Relaxed structures: Sn3PtS6Se2

A uniaxial stress strained Sn3PtS6Se2 along [11-20]. Positive strain is tensile. Indices refer to the conventional cell of the ordered crystal (P3m1). The atoms and the rest of the lattice relaxed, so that the only stress is the imposed one.

Sn3PtS6Se2 (P3m1), -2.4% uniaxial strain along [11-20], relaxed in r2SCAN+D3(BJ):
{"group": "Cm", "cell": {"a": 6.393, "b": 3.581, "c": 23.701, "beta": 90.18}, "sites": [["Pt", "2a", 0.0051, 0, 0.0564], ["S", "2a", 0.0017, 0, 0.8808], ["S", "2a", 0.1558, 0.5, 0.2418], ["S", "2a", 0.166, 0.5, 0.7568], ["S", "2a", 0.1699, 0.5, 0.5046], ["S", "2a", 0.1738, 0.5, 0.0055], ["S", "2a", 0.3371, 0, 0.6287], ["Se", "2a", 0.3356, 0, 0.1123], ["Se", "2a", 0.4935, 0.5, 0.3728], ["Sn", "2a", 0.0036, 0, 0.5669], ["Sn", "2a", 0.3241, 0, 0.3043], ["Sn", "2a", 0.3338, 0, 0.8191]]}

Sn3PtS6Se2 (P3m1), -2.4% uniaxial strain along [11-20], relaxed in rVV10:
{"group": "Cm", "cell": {"a": 6.537, "b": 3.663, "c": 23.343, "beta": 90.18}, "sites": [["Pt", "2a", 0.0051, 0, 0.0565], ["S", "2a", 0.0003, 0, 0.8826], ["S", "2a", 0.1576, 0.5, 0.239], ["S", "2a", 0.1649, 0.5, 0.7544], ["S", "2a", 0.1693, 0.5, 0.5027], ["S", "2a", 0.1735, 0.5, 0.0041], ["S", "2a", 0.3368, 0, 0.6312], ["Se", "2a", 0.3358, 0, 0.1142], ["Se", "2a", 0.4952, 0.5, 0.3751], ["Sn", "2a", 0.0033, 0, 0.5674], ["Sn", "2a", 0.3257, 0, 0.3039], ["Sn", "2a", 0.3324, 0, 0.8188]]}

Sn3PtS6Se2 (P3m1), -1.2% uniaxial strain along [11-20], relaxed in r2SCAN+D3(BJ):
{"group": "Cm", "cell": {"a": 6.374, "b": 3.625, "c": 23.612, "beta": 90.08}, "sites": [["Pt", "2a", 0.0021, 0, 0.0564], ["S", "2a", 0.0016, 0, 0.8808], ["S", "2a", 0.1614, 0.5, 0.2417], ["S", "2a", 0.1673, 0.5, 0.7569], ["S", "2a", 0.1679, 0.5, 0.5047], ["S", "2a", 0.1697, 0.5, 0.0056], ["S", "2a", 0.3348, 0, 0.6288], ["Se", "2a", 0.334, 0, 0.1121], ["Se", "2a", 0.4967, 0.5, 0.3728], ["Sn", "2a", 0.0014, 0, 0.567], ["Sn", "2a", 0.3288, 0, 0.3042], ["Sn", "2a", 0.3344, 0, 0.8191]]}

Sn3PtS6Se2 (P3m1), -1.2% uniaxial strain along [11-20], relaxed in rVV10:
{"group": "Cm", "cell": {"a": 6.518, "b": 3.708, "c": 23.237, "beta": 90.09}, "sites": [["Pt", "2a", 0.0026, 0, 0.0567], ["S", "2a", 0.1626, 0.5, 0.2387], ["S", "2a", 0.1656, 0.5, 0.7545], ["S", "2a", 0.1678, 0.5, 0.5027], ["S", "2a", 0.17, 0.5, 0.0043], ["S", "2a", 0.335, 0, 0.6312], ["S", "2a", 0.4999, 0.5, 0.8828], ["Se", "2a", 0.3346, 0, 0.1141], ["Se", "2a", 0.4979, 0.5, 0.3749], ["Sn", "2a", 0.0015, 0, 0.5674], ["Sn", "2a", 0.3299, 0, 0.3037], ["Sn", "2a", 0.3326, 0, 0.819]]}

Sn3PtS6Se2 (P3m1), +1.2% uniaxial strain along [11-20], relaxed in r2SCAN+D3(BJ):
{"group": "Cm", "cell": {"a": 6.337, "b": 3.713, "c": 23.411, "beta": 90.08}, "sites": [["Pt", "2a", 0.0025, 0, 0.0569], ["S", "2a", 0.0007, 0, 0.8813], ["S", "2a", 0.1673, 0.5, 0.6287], ["S", "2a", 0.3296, 0, 0.2408], ["S", "2a", 0.3331, 0, 0.7573], ["S", "2a", 0.3334, 0, 0.5046], ["S", "2a", 0.3368, 0, 0.0064], ["Se", "2a", 0.1679, 0.5, 0.1122], ["Se", "2a", 0.4979, 0.5, 0.372], ["Sn", "2a", 0.0004, 0, 0.5669], ["Sn", "2a", 0.1635, 0.5, 0.3034], ["Sn", "2a", 0.1668, 0.5, 0.8196]]}

Sn3PtS6Se2 (P3m1), +1.2% uniaxial strain along [11-20], relaxed in rVV10:
{"group": "Cm", "cell": {"a": 6.48, "b": 3.798, "c": 23.018, "beta": 90.11}, "sites": [["Pt", "2a", 0.0021, 0, 0.0569], ["S", "2a", 0.0011, 0, 0.8832], ["S", "2a", 0.1696, 0.5, 0.6314], ["S", "2a", 0.3272, 0, 0.238], ["S", "2a", 0.3337, 0, 0.7546], ["S", "2a", 0.3353, 0, 0.5026], ["S", "2a", 0.3362, 0, 0.0048], ["Se", "2a", 0.1676, 0.5, 0.1141], ["Se", "2a", 0.496, 0.5, 0.3746], ["Sn", "2a", 0.0026, 0, 0.5674], ["Sn", "2a", 0.1612, 0.5, 0.3032], ["Sn", "2a", 0.1673, 0.5, 0.8192]]}

Sn3PtS6Se2 (P3m1), +2.4% uniaxial strain along [11-20], relaxed in r2SCAN+D3(BJ):
{"group": "Cm", "cell": {"a": 6.318, "b": 3.757, "c": 23.308, "beta": 90.18}, "sites": [["Pt", "2a", 0.005, 0, 0.057], ["S", "2a", 0.0014, 0, 0.8815], ["S", "2a", 0.1697, 0.5, 0.6288], ["S", "2a", 0.3242, 0, 0.2404], ["S", "2a", 0.333, 0, 0.7575], ["S", "2a", 0.3351, 0, 0.5046], ["S", "2a", 0.34, 0, 0.0066], ["Se", "2a", 0.1691, 0.5, 0.1122], ["Se", "2a", 0.4943, 0.5, 0.3717], ["Sn", "2a", 0.0025, 0, 0.567], ["Sn", "2a", 0.1587, 0.5, 0.303], ["Sn", "2a", 0.1671, 0.5, 0.8198]]}

Sn3PtS6Se2 (P3m1), +2.4% uniaxial strain along [11-20], relaxed in rVV10:
{"group": "Cm", "cell": {"a": 6.46, "b": 3.843, "c": 22.899, "beta": 90.22}, "sites": [["Pt", "2a", 0.0041, 0, 0.0571], ["S", "2a", 0.0025, 0, 0.8835], ["S", "2a", 0.1719, 0.5, 0.6315], ["S", "2a", 0.3217, 0, 0.2375], ["S", "2a", 0.3344, 0, 0.7547], ["S", "2a", 0.3367, 0, 0.5024], ["S", "2a", 0.3388, 0, 0.005], ["Se", "2a", 0.1685, 0.5, 0.1141], ["Se", "2a", 0.4924, 0.5, 0.3744], ["Sn", "2a", 0.0045, 0, 0.5674], ["Sn", "2a", 0.1563, 0.5, 0.3029], ["Sn", "2a", 0.1683, 0.5, 0.8194]]}

Sn3PtS6Se2 (P3m1), +2.4% uniaxial strain along [11-20], other dimensions held, relaxed in r2SCAN+D3(BJ):
{"group": "Cm", "cell": {"a": 6.355, "b": 3.757, "c": 23.511, "beta": 90.0}, "sites": [["Pt", "2a", 0.0027, 0, 0.0568], ["S", "2a", 0.0021, 0, 0.8811], ["S", "2a", 0.1696, 0.5, 0.6282], ["S", "2a", 0.3255, 0, 0.2411], ["S", "2a", 0.3354, 0, 0.7583], ["S", "2a", 0.336, 0, 0.5053], ["S", "2a", 0.3378, 0, 0.0069], ["Se", "2a", 0.1669, 0.5, 0.1113], ["Se", "2a", 0.4936, 0.5, 0.3711], ["Sn", "2a", 0.0028, 0, 0.567], ["Sn", "2a", 0.159, 0.5, 0.3031], ["Sn", "2a", 0.1687, 0.5, 0.8199]]}

Sn3PtS6Se2 (P3m1), +2.4% uniaxial strain along [11-20], other dimensions held, relaxed in rVV10:
{"group": "Cm", "cell": {"a": 6.5, "b": 3.843, "c": 23.13, "beta": 90.0}, "sites": [["Pt", "2a", 0.0046, 0, 0.057], ["S", "2a", 0.0003, 0, 0.8829], ["S", "2a", 0.1689, 0.5, 0.6308], ["S", "2a", 0.3263, 0, 0.2383], ["S", "2a", 0.3337, 0, 0.7555], ["S", "2a", 0.3349, 0, 0.5032], ["S", "2a", 0.3394, 0, 0.0056], ["Se", "2a", 0.169, 0.5, 0.1133], ["Se", "2a", 0.4943, 0.5, 0.3736], ["Sn", "2a", 0.0021, 0, 0.5674], ["Sn", "2a", 0.1597, 0.5, 0.3028], ["Sn", "2a", 0.1668, 0.5, 0.8195]]}
